Relaxed structures: RuAsP

A uniaxial stress strained RuAsP along [001]. Positive strain is tensile. Indices refer to the conventional cell of the ordered crystal (Pmn21). The atoms and the rest of the lattice relaxed, so that the only stress is the imposed one.

RuAsP (Pmn21), -0.75% uniaxial strain along [001], relaxed in PBE (GPAW):
{"group": "Pmn2_1", "cell": {"a": 2.954, "b": 5.337, "c": 6.038}, "sites": [["As", "2a", 0, 0.0882, 0.6284], ["P", "2a", 0, 0.4234, 0.3666], ["Ru", "2a", 0, 0.2672, 0.0049]]}

RuAsP (Pmn21), -1.5% uniaxial strain along [001], relaxed in PBE (GPAW):
{"group": "Pmn2_1", "cell": {"a": 2.954, "b": 5.35, "c": 5.993}, "sites": [["As", "2a", 0, 0.0878, 0.6279], ["P", "2a", 0, 0.424, 0.3671], ["Ru", "2a", 0, 0.2671, 0.0049]]}

RuAsP (Pmn21), -2.25% uniaxial strain along [001], relaxed in PBE (GPAW):
{"group": "Pmn2_1", "cell": {"a": 2.955, "b": 5.365, "c": 5.947}, "sites": [["As", "2a", 0, 0.0873, 0.6274], ["P", "2a", 0, 0.4245, 0.3676], ["Ru", "2a", 0, 0.267, 0.005]]}

RuAsP (Pmn21), -2.25% uniaxial strain along [001], relaxed in PBEsol (VASP):
{"group": "Pmn2_1", "cell": {"a": 2.914, "b": 5.32, "c": 5.881}, "sites": [["As", "2a", 0, 0.0871, 0.6276], ["P", "2a", 0, 0.4249, 0.3673], ["Ru", "2a", 0, 0.2665, 0.005]]}

RuAsP (Pmn21), -2.25% uniaxial strain along [001], other dimensions held, relaxed in PBE (GPAW):
{"group": "Pmn2_1", "cell": {"a": 2.953, "b": 5.321, "c": 5.947}, "sites": [["As", "2a", 0, 0.0877, 0.6277], ["P", "2a", 0, 0.4239, 0.3673], ["Ru", "2a", 0, 0.2669, 0.0049]]}
